Zr3ScIn2Al2 (I4mm)

This crystal was derived from Zr2InAl (P4/mmm) by replacing 25% of the Zr by Sc in an ordered pattern.

We optimised the atoms and lattice with plane-wave r2SCAN in our DFT code, keeping the symmetry. For comparison we relaxed it with the hybrid HSE06 (our DFT code), PBEsol (our DFT code) and the machine-learned potential PET-MAD-S 1.6.

Computing times, on virtual CPUs of a shared AMD EPYC server
Method | k-points | One run
r2SCAN (our DFT code) | 8×8×8 | 90 s on 1 CPU
PBEsol (our DFT code) | 8×8×8 | 41 s on 1 CPU
TPSS (VASP) | 8×8×8 | not given
MS-B86bl (VASP) | 8×8×8 | not given
HSE06 (our DFT code) | 7×7×7 | 76 s on 8 CPUs
PET-MAD-S 1.6 | n/a | under 1 s on 1 CPU
One run is the wall time to compute the 8-atom cell from scratch, at fixed geometry with those k-points, plus any analysis of its bands, orbitals and charges, which differs between methods.

HSE06 tends to make a metal's bands too wide and its moments too large, so a GGA is often nearer to measurement. The density of states is a broadened average over interpolated bands, and can be 20% or more from the value at the Fermi level itself.

The crystal is tetragonal (I4mm). Its primitive cell in POSCAR format:
Zr3ScIn2Al2
1.0
-3.0713 0 -3.0713
3.0713 0 -3.0713
0 -8.719 3.0713
Al Sc Zr In
2 1 3 2
Direct
0.2497 0.7497 0.4994
0.7497 0.2497 0.4994
0.1334 0.1334 0.2667
0.6348 0.6348 0.2696
0.368 0.368 0.736
0.8637 0.8637 0.7274
0.0004 0.5004 0.0008
0.5004 0.0004 0.0008

At 0 K, r2SCAN finds no imaginary vibration at the zone centre. Its r2SCAN energy of mixing from Zr2InAl and Sc2InAl in the P4/mmm structure is +12 meV/atom.

Property | r2SCAN | HSE06 | PBEsol | PET-MAD-S 1.6
Formation energy (eV/atom) | −0.474 | −0.469 | −0.438 | −0.481
Volume per atom (Å³) | 20.56 | 20.50 | 19.99 | 20.56
Bulk modulus (GPa) | n/a | 97 | 99 | 87
Density of states within 0.4 eV of E_F (states/eV per atom) | 0.70 | 0.54 | 0.74 | n/a
Shear modulus (GPa) | n/a | 59 | 54 | 50
Debye temperature from elasticity (K) | n/a | 377 | 359 | 346

It has no band gap in r2SCAN, and the states at the Fermi level are mainly Zr d. It has none in HSE06 either.